Relaxed structures: Hg2Zn3S2Se3

In Hg2Zn3S2Se3, one Hg atom in 6 (next to 3 S and 1 Se) was replaced by Al or Ga. All runs used one cell of 30 atoms, in which the atoms and the lattice relaxed.

Al substituting for Hg (next to 3 S and 1 Se) in Hg2Zn3S2Se3 (Cm), 1 in 6, spin-polarized, relaxed in PBEsol (VASP):
30
Lattice="6.0576 -3.4974 -0.0004 6.0582 3.4983 -0.0002 -2.0199 1.1662 16.5918" pbc="T T T"
Se -0.006 0.003 2.335
Se 4.043 0.004 2.307
Se 8.076 -0.005 2.306
Zn 2.024 -1.168 3.083
Zn 6.057 -1.159 3.104
Zn 4.033 2.33 3.104
Se 2.105 -1.215 5.522
Se 6.058 -1.069 5.539
Se 3.956 2.283 5.539
Hg 4.151 -2.397 6.683
Hg 1.904 1.092 6.681
Hg 6.064 1.303 6.68
S 4.217 -2.435 9.239
S 1.835 1.063 9.237
S 6.055 1.378 9.237
Al -0.002 0.001 10.026
Hg 4.036 0.003 10.121
Hg 8.074 0.002 10.121
Se 0.001 0 12.51
Se 4.038 0.002 12.767
Se 8.076 0 12.767
Zn 2.009 -1.16 13.492
Zn 6.056 -1.18 13.493
Zn 4.051 2.341 13.493
S 2 -1.155 15.808
S 6.056 -1.191 15.808
S 4.06 2.347 15.808
Zn 4.03 -2.327 16.475
Zn 2.03 1.171 16.457
Zn 6.059 1.155 16.456

Ga substituting for Hg (next to 3 S and 1 Se) in Hg2Zn3S2Se3 (Cm), 1 in 6, spin-polarized, relaxed in PBEsol (VASP):
30
Lattice="6.0623 -3.5001 -0.0006 6.0624 3.5002 -0.0003 -2.022 1.1674 16.5934" pbc="T T T"
Se -0.005 0.003 2.333
Se 4.045 0.003 2.308
Se 8.082 -0.004 2.307
Zn 2.024 -1.169 3.083
Zn 6.061 -1.161 3.1
Zn 4.036 2.332 3.101
Se 2.093 -1.208 5.523
Se 6.062 -1.084 5.537
Se 3.97 2.292 5.537
Hg 4.136 -2.388 6.683
Hg 1.923 1.105 6.681
Hg 6.067 1.282 6.681
S 4.195 -2.422 9.237
S 1.859 1.077 9.235
S 6.059 1.352 9.235
Ga -0.003 0.002 10.044
Hg 4.038 0.002 10.114
Hg 8.079 0.002 10.113
Se 0.001 0 12.548
Se 4.042 0.001 12.757
Se 8.082 -0.001 12.756
Zn 2.014 -1.163 13.495
Zn 6.061 -1.177 13.496
Zn 4.05 2.34 13.496
S 2.006 -1.158 15.811
S 6.061 -1.188 15.811
S 4.06 2.346 15.811
Zn 4.035 -2.33 16.475
Zn 2.029 1.17 16.459
Zn 6.064 1.157 16.459
